Relaxed structures: Sr2TeH2

In Sr2TeH2, every Te atom was replaced by S or Se. Each began in the structure of Sr2TeH2, and the atoms and the lattice relaxed within its symmetry.

Sr2TeH2 (I4/mmm), relaxed in MS2 (VASP):
{"group": "I4/mmm", "cell": {"a": 4.166, "c": 13.013}, "sites": [["H", "4d", 0, 0.5, 0.25], ["Sr", "4e", 0, 0, 0.354], ["Te", "2a", 0, 0, 0]]}

Sr2SH2 (I4/mmm), relaxed in MS2 (VASP):
{"group": "I4/mmm", "cell": {"a": 3.853, "c": 12.774}, "sites": [["H", "4d", 0, 0.5, 0.25], ["S", "2a", 0, 0, 0], ["Sr", "4e", 0, 0, 0.3657]]}

Sr2SeH2 (I4/mmm), relaxed in r2SCAN (our DFT code):
{"group": "I4/mmm", "cell": {"a": 3.965, "c": 12.884}, "sites": [["H", "4d", 0, 0.5, 0.25], ["Se", "2a", 0, 0, 0], ["Sr", "4e", 0, 0, 0.3617]]}

Sr2SeH2 (I4/mmm), relaxed in PBEsol (VASP):
{"group": "I4/mmm", "cell": {"a": 3.921, "c": 12.735}, "sites": [["H", "4d", 0, 0.5, 0.25], ["Se", "2a", 0, 0, 0], ["Sr", "4e", 0, 0, 0.362]]}

Sr2SeH2 (I4/mmm), relaxed in MS2 (VASP):
{"group": "I4/mmm", "cell": {"a": 3.965, "c": 12.891}, "sites": [["H", "4d", 0, 0.5, 0.25], ["Se", "2a", 0, 0, 0], ["Sr", "4e", 0, 0, 0.3617]]}

Sr2SeH2 (I4/mmm), held on the lattice of Sr2TeH2, relaxed in r2SCAN (our DFT code):
{"group": "I4/mmm", "cell": {"a": 4.171, "c": 13.023}, "sites": [["H", "4d", 0, 0.5, 0.25], ["Se", "2a", 0, 0, 0], ["Sr", "4e", 0, 0, 0.3591]]}

Sr2SeH2 (I4/mmm), held on the lattice of Sr2TeH2, relaxed in PBEsol (VASP):
{"group": "I4/mmm", "cell": {"a": 4.123, "c": 12.793}, "sites": [["H", "4d", 0, 0.5, 0.25], ["Se", "2a", 0, 0, 0], ["Sr", "4e", 0, 0, 0.3592]]}

Sr2SeH2 (I4/mmm), held on the lattice of Sr2TeH2, relaxed in MS2 (VASP):
{"group": "I4/mmm", "cell": {"a": 4.167, "c": 13.016}, "sites": [["H", "4d", 0, 0.5, 0.25], ["Se", "2a", 0, 0, 0], ["Sr", "4e", 0, 0, 0.3591]]}
